MgLa2Zn3Al4 (P-4m2)

The starting structure is a calculated one from the Alexandria database (agm004535268).

Method
The geometry is from r2SCAN (our DFT code, 500 eV cutoff) under symmetry constraints. Values from the hybrid HSE06 (our DFT code) and PBEsol (our DFT code) follow a separate relaxation.

Computing times, on virtual CPUs of a shared AMD EPYC server
Method | k-points | One run
r2SCAN (our DFT code) | 7×7×3 | 42 s on 1 CPU
PBEsol (our DFT code) | 7×7×3 | 31 s on 1 CPU
r2SCAN+SOC (our DFT code) | 7×7×3 | 82 s on 1 CPU
HSE06 (our DFT code) | 7×7×3 | 94 s on 4 CPUs
One run is the wall time to compute the 10-atom cell from scratch, at fixed geometry with those k-points, plus any analysis of its bands, orbitals and charges, which differs between methods.

The resistivity is only the part that phonons cause in a perfect, ordered crystal, by the Boltzmann equation with harmonic phonons and no thermal expansion. In tests, half of 74 compounds measured 1.1 to 2 times r2SCAN's value, or 1.2 to 2.1 times PBEsol's, in part from their defects. A quarter measured more, carbides often several times as much, and a few about a third less than was computed. The mean over directions is the inverse of the mean conductivity, and is near a polycrystal's value. HSE06 tends to make a metal's bands too wide and its moments too large, so a GGA is often nearer to measurement.

Properties
Property | r2SCAN | HSE06 | PBEsol
Formation energy (eV/atom) | −0.428 | −0.434 | −0.376
Volume per atom (Å³) | 20.80 | 21.04 | 20.28
Resistivity from phonons at 300 K (mean over directions), in μΩ cm | 21.0 | n/a | 22.1
Bulk modulus (GPa) | n/a | 68 | 72

It has no band gap in r2SCAN, and the states at the Fermi level are mainly La d and Al p. It has none in HSE06 either. MS-B86bl in the program VASP has no result, as its relaxation didn't settle in 14 steps.

Stability
At 0 K, r2SCAN finds no imaginary vibration in a supercell of 180 atoms.

Structure
data_MgLa2Zn3Al4
_symmetry_space_group_name_H-M 'P-4m2'
_symmetry_Int_Tables_number 115
_cell_length_a 4.345
_cell_length_b 4.345
_cell_length_c 11.02
_cell_angle_alpha 90
_cell_angle_beta 90
_cell_angle_gamma 90
loop_
_atom_site_label
_atom_site_fract_x
_atom_site_fract_y
_atom_site_fract_z
Mg1 0 0 0
Al1 0.5 0.5 0.5
Al2 0 0 0.5
Al3 0.5 0 0.1437
Zn1 0.5 0.5 0
Zn2 0.5 0 0.3701
La1 0 0.5 0.2579